Relaxed structures: TaSnS4

Sheets with different numbers of (100) layers were taken from layered TaSnS4, stacked as in the bulk. Indices refer to the conventional cell of the ordered crystal (P2/m). On the hexagonal axes of the simpler crystal in which Sn and Ta aren't told apart, (100) is of the type {0001}. Each sheet stands free in vacuum, and its atoms and in-plane lattice relaxed.

TaSnS4 (P2/m), relaxed in optB88-vdW (CP2K):
{"group": "P2/m", "cell": {"a": 5.696, "b": 3.589, "c": 6.601, "beta": 91.13}, "sites": [["S", "2m", 0.2549, 0, 0.3033], ["S", "2n", 0.2492, 0.5, 0.854], ["Sn", "1f", 0, 0.5, 0.5], ["Ta", "1a", 0, 0, 0]]}

A sheet of TaSnS4 (P2/m), 1 layer, relaxed in optB88-vdW (CP2K):
6
Lattice="3.5808 0 0 0 6.5788 0 0 0 15.8967" pbc="T T F"
S 1.79 0.989 6.52
S 0 4.603 6.498
Ta 0 0 7.948
Sn 1.79 3.289 7.948
S 0 1.976 9.399
S 1.79 5.59 9.377

A sheet of TaSnS4 (P2/m), 2 layers, relaxed in optB88-vdW (CP2K):
12
Lattice="3.5832 0 0 0 6.593 0 0 0 21.536" pbc="T T F"
S 0 4.66 6.434
S 1.792 0.944 6.504
Sn 1.792 3.297 7.752
Ta 0 0.034 8.035
S 0 2.017 9.342
S 1.792 5.562 9.349
S 1.792 0.928 12.187
S 0 4.473 12.194
Ta 0 6.456 13.501
Sn 1.792 3.193 13.784
S 1.792 5.546 15.032
S 0 1.83 15.103

A sheet of TaSnS4 (P2/m), 3 layers, relaxed in PBE+D3(BJ) (GPAW):
18
Lattice="3.5029 0 0 0 6.467 0 0 0 27.1754" pbc="T T F"
S 1.751 1.007 6.494
S 0 4.495 6.473
Sn 1.751 3.235 7.886
Ta 0 0.018 7.97
S 0 2.014 9.373
S 1.751 5.442 9.37
S 0 4.375 12.14
S 1.751 0.915 12.152
Sn 1.751 3.132 13.588
Ta 0 6.366 13.588
S 0 1.889 15.035
S 1.751 5.349 15.023
S 1.751 0.823 17.805
S 0 4.251 17.803
Ta 0 6.247 19.205
Sn 1.751 3.03 19.29
S 0 1.769 20.703
S 1.751 5.258 20.682

A sheet of TaSnS4 (P2/m), 3 layers, relaxed in optB88-vdW (CP2K):
18
Lattice="3.5834 0 0 0 6.5988 0 0 0 27.1754" pbc="T T F"
S 0 4.656 6.403
S 1.792 0.945 6.466
Sn 1.792 3.294 7.726
Ta 0 0.029 7.993
S 0 2.011 9.311
S 1.792 5.57 9.311
S 0 4.521 12.136
S 1.792 0.887 12.166
Sn 1.792 3.196 13.588
Ta 0 6.496 13.588
S 0 1.872 15.039
S 1.792 5.505 15.01
S 1.792 0.823 17.865
S 0 4.381 17.865
Ta 0 6.363 19.182
Sn 1.792 3.098 19.449
S 1.792 5.447 20.709
S 0 1.736 20.773
